Computed properties of CsTlCuAgBr3Cl (P1)

CsTlCuAgBr3Cl was built from CsTlCu2Cl4 (I222) by replacing 75% of the Cl by Br in an ordered pattern, then replacing 50% of the Cu by Ag in an ordered pattern.

Method
We optimised the atoms and lattice with plane-wave r2SCAN in our DFT code. For comparison we relaxed it with the hybrid HSE06 (our DFT code).

Computing times, on virtual CPUs of a shared AMD EPYC server
Method | k-points | One run
r2SCAN (our DFT code) | 4×5×5 | 3.1 min on 1 CPU
r2SCAN+SOC (our DFT code) | 4×5×5 | 3 min on 2 CPUs
HSE06 (our DFT code) | 3×3×3 | 80 s on 2 CPUs
DD-r2SCANH (VASP) | 3×3×3 | not given
One run is the wall time to compute the 8-atom cell from scratch, at fixed geometry with those k-points, plus any analysis of its bands, orbitals and charges, which differs between methods. One run of DD-r2SCANH (VASP) leaves out the run for its permittivity. Semilocal runs correct the energies, forces and stresses of HSE06 (our DFT code) for a coarse k-mesh, and a single run's time leaves them out.

Spin-orbit coupling is left out of the properties listed below, though the crystal holds Tl. The formation energy's elemental references include the Br2 molecule.

Structure
The crystal is triclinic (P1). Its primitive cell in JSON:
{"lattice_angstrom": [[1.8946, -6.7163, 0.0663], [2.7015, 2.7649, 5.9519], [-6.8781, 0.0445, 0.0913]], "species": ["Cl", "Br", "Br", "Br", "Ag", "Cu", "Cs", "Tl"], "fractional": [[0.1439, 0.0159, 0.5294], [0.486, 0.5813, 0.482], [0.9169, 0.4433, 0.9224], [0.5222, 0.9954, 0.0868], [0.6415, 0.1566, 0.5172], [0.3285, 0.8225, 0.5127], [0.0016, 0.9961, 0.9922], [0.4593, 0.4888, 0.9573]]}

Stability
At 0 K, r2SCAN finds no imaginary vibration at the zone centre, though PBEsol in our DFT code finds a vibration that is very soft or unstable. Its r2SCAN energy of mixing from CsTlCu2Br3Cl and CsTlAg2Br3Cl in the P1 structure is −6 meV/atom.

Properties
Property | Method and value
Band gap (eV) | r2SCAN gives 2.81, HSE06 gives 4.06
Formation energy (eV/atom) | r2SCAN gives −1.061, HSE06 gives −1.033
Volume per atom (Å³) | r2SCAN gives 34.73, HSE06 gives 37.53

In r2SCAN the gap is indirect; the valence edge is mainly Cu d and Br p. Local-orbital LDA in the program CP2K has no result, as its relaxation didn't settle in 14 steps.